Relaxed structures: PtIn6

One point defect at a time was put into PtIn6: In vacancy (site 1 of 3); Pt vacancy. The perfect cell has 28 atoms. Its lattice was held, and the atoms relaxed.

PtIn6 (P4/mmm), relaxed in PBEsol:
{"group": "P4/mmm", "cell": {"a": 4.541, "c": 8.145}, "sites": [["In", "1b", 0, 0, 0.5], ["In", "1d", 0.5, 0.5, 0.5], ["In", "4i", 0, 0.5, 0.1981], ["Pt", "1a", 0, 0, 0]]}

PtIn6 (P4/mmm), relaxed in r2SCAN+SOC:
{"group": "P4/mmm", "cell": {"a": 4.549, "c": 8.266}, "sites": [["In", "1b", 0, 0, 0.5], ["In", "1d", 0.5, 0.5, 0.5], ["In", "4i", 0, 0.5, 0.1963], ["Pt", "1a", 0, 0, 0]]}

A neutral In vacancy (site 1 of 3) in PtIn6 (P4/mmm), 28-atom cell, relaxed in r2SCAN:
{"group": "I4/mmm", "cell": {"a": 9.105, "c": 16.549}, "sites": [["In", "2b", 0, 0, 0.5], ["In", "4c", 0, 0.5, 0], ["In", "8h", 0.2356, 0.2356, 0], ["In", "16n", 0, 0.2491, 0.15], ["In", "16n", 0, 0.2496, 0.3485], ["Pt", "4d", 0, 0.5, 0.25], ["Pt", "4e", 0, 0, 0.2481]]}

A neutral In vacancy (site 1 of 3) in PtIn6 (P4/mmm), 28-atom cell, relaxed in PBEsol:
{"group": "I4/mmm", "cell": {"a": 9.082, "c": 16.289}, "sites": [["In", "2b", 0, 0, 0.5], ["In", "4c", 0, 0.5, 0], ["In", "8h", 0.2334, 0.2334, 0], ["In", "16n", 0, 0.2481, 0.1506], ["In", "16n", 0, 0.2505, 0.3503], ["Pt", "4d", 0, 0.5, 0.25], ["Pt", "4e", 0, 0, 0.2503]]}

A neutral In vacancy (site 1 of 3) in PtIn6 (P4/mmm), 28-atom cell, relaxed in r2SCAN+SOC:
{"group": "I4/mmm", "cell": {"a": 9.098, "c": 16.531}, "sites": [["In", "2b", 0, 0, 0.5], ["In", "4c", 0, 0.5, 0], ["In", "8h", 0.2346, 0.2346, 0], ["In", "16n", 0, 0.2487, 0.1502], ["In", "16n", 0, 0.2498, 0.3486], ["Pt", "4d", 0, 0.5, 0.25], ["Pt", "4e", 0, 0, 0.2487]]}

A neutral Pt vacancy in PtIn6 (P4/mmm), 28-atom cell, relaxed in r2SCAN:
{"group": "I4/mmm", "cell": {"a": 9.105, "c": 16.549}, "sites": [["In", "4d", 0, 0.5, 0.25], ["In", "4e", 0, 0, 0.2481], ["In", "8f", 0.25, 0.25, 0.25], ["In", "16n", 0, 0.2416, 0.0939], ["In", "16n", 0, 0.2513, 0.4017], ["Pt", "2b", 0, 0, 0.5], ["Pt", "4c", 0, 0.5, 0]]}

A neutral Pt vacancy in PtIn6 (P4/mmm), 28-atom cell, relaxed in PBEsol:
{"group": "I4/mmm", "cell": {"a": 9.082, "c": 16.289}, "sites": [["In", "4d", 0, 0.5, 0.25], ["In", "4e", 0, 0, 0.2491], ["In", "8f", 0.25, 0.25, 0.25], ["In", "16n", 0, 0.2413, 0.0945], ["In", "16n", 0, 0.2513, 0.4012], ["Pt", "2b", 0, 0, 0.5], ["Pt", "4c", 0, 0.5, 0]]}

A neutral Pt vacancy in PtIn6 (P4/mmm), 28-atom cell, relaxed in r2SCAN+SOC:
{"group": "I4/mmm", "cell": {"a": 9.098, "c": 16.531}, "sites": [["In", "4d", 0, 0.5, 0.25], ["In", "4e", 0, 0, 0.2476], ["In", "8f", 0.25, 0.25, 0.25], ["In", "16n", 0, 0.2414, 0.0937], ["In", "16n", 0, 0.2512, 0.4018], ["Pt", "2b", 0, 0, 0.5], ["Pt", "4c", 0, 0.5, 0]]}
